Relaxed structures: ScRhTe

Biaxial strain was applied to ScRhTe in the (001) plane. Positive strain is tensile. Indices refer to the conventional cell of the ordered crystal (F-43m). The atoms and the rest of the lattice relaxed, so that the only stress is the imposed one.

ScRhTe (F-43m), relaxed in optB86b-vdW (VASP):
{"group": "F-43m", "cell": {"a": 6.272}, "sites": [["Rh", "4d", 0.25, 0.25, 0.75], ["Sc", "4a", 0, 0, 0], ["Te", "4b", 0, 0, 0.5]]}

ScRhTe (F-43m), relaxed in TPSSh (VASP):
{"group": "F-43m", "cell": {"a": 6.264}, "sites": [["Rh", "4c", 0.25, 0.25, 0.25], ["Sc", "4a", 0, 0, 0], ["Te", "4b", 0, 0, 0.5]]}

ScRhTe (F-43m), +0.75% biaxial strain in the (001) plane, relaxed in HSE06 (our DFT code):
{"group": "I-4m2", "cell": {"a": 4.455, "c": 6.211}, "sites": [["Rh", "2d", 0, 0.5, 0.75], ["Sc", "2a", 0, 0, 0], ["Te", "2b", 0, 0, 0.5]]}

ScRhTe (F-43m), +0.75% biaxial strain in the (001) plane, relaxed in PBEsol (ABINIT):
{"group": "I-4m2", "cell": {"a": 4.45, "c": 6.201}, "sites": [["Rh", "2d", 0, 0.5, 0.75], ["Sc", "2a", 0, 0, 0], ["Te", "2b", 0, 0, 0.5]]}

ScRhTe (F-43m), +0.75% biaxial strain in the (001) plane, relaxed in r2SCAN (our DFT code):
{"group": "I-4m2", "cell": {"a": 4.471, "c": 6.233}, "sites": [["Rh", "2c", 0, 0.5, 0.25], ["Sc", "2a", 0, 0, 0], ["Te", "2b", 0, 0, 0.5]]}

ScRhTe (F-43m), +0.75% biaxial strain in the (001) plane, relaxed in TPSSh (VASP):
{"group": "I-4m2", "cell": {"a": 4.463, "c": 6.22}, "sites": [["Rh", "2d", 0, 0.5, 0.75], ["Sc", "2a", 0, 0, 0], ["Te", "2b", 0, 0, 0.5]]}

ScRhTe (F-43m), +0.75% biaxial strain in the (001) plane, relaxed in rev-vdW-DF2 (CP2K):
{"group": "I-4m2", "cell": {"a": 4.505, "c": 6.278}, "sites": [["Rh", "2c", 0, 0.5, 0.25], ["Sc", "2a", 0, 0, 0], ["Te", "2b", 0, 0, 0.5]]}

ScRhTe (F-43m), +1.5% biaxial strain in the (001) plane, relaxed in HSE06 (our DFT code):
{"group": "I-4m2", "cell": {"a": 4.488, "c": 6.17}, "sites": [["Rh", "2d", 0, 0.5, 0.75], ["Sc", "2a", 0, 0, 0], ["Te", "2b", 0, 0, 0.5]]}

ScRhTe (F-43m), +1.5% biaxial strain in the (001) plane, relaxed in PBEsol (ABINIT):
{"group": "I-4m2", "cell": {"a": 4.483, "c": 6.159}, "sites": [["Rh", "2d", 0, 0.5, 0.75], ["Sc", "2a", 0, 0, 0], ["Te", "2b", 0, 0, 0.5]]}

ScRhTe (F-43m), +1.5% biaxial strain in the (001) plane, relaxed in r2SCAN (our DFT code):
{"group": "I-4m2", "cell": {"a": 4.504, "c": 6.192}, "sites": [["Rh", "2d", 0, 0.5, 0.75], ["Sc", "2a", 0, 0, 0], ["Te", "2b", 0, 0, 0.5]]}

ScRhTe (F-43m), +1.5% biaxial strain in the (001) plane, relaxed in TPSSh (VASP):
{"group": "I-4m2", "cell": {"a": 4.496, "c": 6.177}, "sites": [["Rh", "2d", 0, 0.5, 0.75], ["Sc", "2a", 0, 0, 0], ["Te", "2b", 0, 0, 0.5]]}

ScRhTe (F-43m), +1.5% biaxial strain in the (001) plane, relaxed in rev-vdW-DF2 (CP2K):
{"group": "I-4m2", "cell": {"a": 4.538, "c": 6.235}, "sites": [["Rh", "2d", 0, 0.5, 0.75], ["Sc", "2a", 0, 0, 0], ["Te", "2b", 0, 0, 0.5]]}

ScRhTe (F-43m), +2.25% biaxial strain in the (001) plane, relaxed in HSE06 (our DFT code):
{"group": "I-4m2", "cell": {"a": 4.521, "c": 6.131}, "sites": [["Rh", "2d", 0, 0.5, 0.75], ["Sc", "2a", 0, 0, 0], ["Te", "2b", 0, 0, 0.5]]}

ScRhTe (F-43m), +2.25% biaxial strain in the (001) plane, relaxed in PBEsol (ABINIT):
{"group": "I-4m2", "cell": {"a": 4.516, "c": 6.117}, "sites": [["Rh", "2d", 0, 0.5, 0.75], ["Sc", "2a", 0, 0, 0], ["Te", "2b", 0, 0, 0.5]]}

ScRhTe (F-43m), +2.25% biaxial strain in the (001) plane, relaxed in r2SCAN (our DFT code):
{"group": "I-4m2", "cell": {"a": 4.538, "c": 6.152}, "sites": [["Rh", "2d", 0, 0.5, 0.75], ["Sc", "2a", 0, 0, 0], ["Te", "2b", 0, 0, 0.5]]}

ScRhTe (F-43m), +2.25% biaxial strain in the (001) plane, relaxed in optB86b-vdW (VASP):
{"group": "I-4m2", "cell": {"a": 4.535, "c": 6.144}, "sites": [["Rh", "2d", 0, 0.5, 0.75], ["Sc", "2a", 0, 0, 0], ["Te", "2b", 0, 0, 0.5]]}

ScRhTe (F-43m), +2.25% biaxial strain in the (001) plane, relaxed in TPSSh (VASP):
{"group": "I-4m2", "cell": {"a": 4.529, "c": 6.137}, "sites": [["Rh", "2c", 0, 0.5, 0.25], ["Sc", "2a", 0, 0, 0], ["Te", "2b", 0, 0, 0.5]]}

ScRhTe (F-43m), +2.25% biaxial strain in the (001) plane, relaxed in rev-vdW-DF2 (CP2K):
{"group": "I-4m2", "cell": {"a": 4.572, "c": 6.193}, "sites": [["Rh", "2d", 0, 0.5, 0.75], ["Sc", "2a", 0, 0, 0], ["Te", "2b", 0, 0, 0.5]]}

ScRhTe (F-43m), +2.25% biaxial strain in the (001) plane, other dimensions held, relaxed in HSE06 (our DFT code):
{"group": "I-4m2", "cell": {"a": 4.521, "c": 6.253}, "sites": [["Rh", "2d", 0, 0.5, 0.75], ["Sc", "2a", 0, 0, 0], ["Te", "2b", 0, 0, 0.5]]}

ScRhTe (F-43m), +2.25% biaxial strain in the (001) plane, other dimensions held, relaxed in PBEsol (ABINIT):
{"group": "I-4m2", "cell": {"a": 4.516, "c": 6.246}, "sites": [["Rh", "2d", 0, 0.5, 0.75], ["Sc", "2a", 0, 0, 0], ["Te", "2b", 0, 0, 0.5]]}

ScRhTe (F-43m), +2.25% biaxial strain in the (001) plane, other dimensions held, relaxed in r2SCAN (our DFT code):
{"group": "I-4m2", "cell": {"a": 4.538, "c": 6.276}, "sites": [["Rh", "2d", 0, 0.5, 0.75], ["Sc", "2a", 0, 0, 0], ["Te", "2b", 0, 0, 0.5]]}

ScRhTe (F-43m), +2.25% biaxial strain in the (001) plane, other dimensions held, relaxed in TPSSh (VASP):
{"group": "I-4m2", "cell": {"a": 4.529, "c": 6.264}, "sites": [["Rh", "2c", 0, 0.5, 0.25], ["Sc", "2a", 0, 0, 0], ["Te", "2b", 0, 0, 0.5]]}

ScRhTe (F-43m), +2.25% biaxial strain in the (001) plane, other dimensions held, relaxed in rev-vdW-DF2 (CP2K):
{"group": "I-4m2", "cell": {"a": 4.572, "c": 6.323}, "sites": [["Rh", "2d", 0, 0.5, 0.75], ["Sc", "2a", 0, 0, 0], ["Te", "2b", 0, 0, 0.5]]}
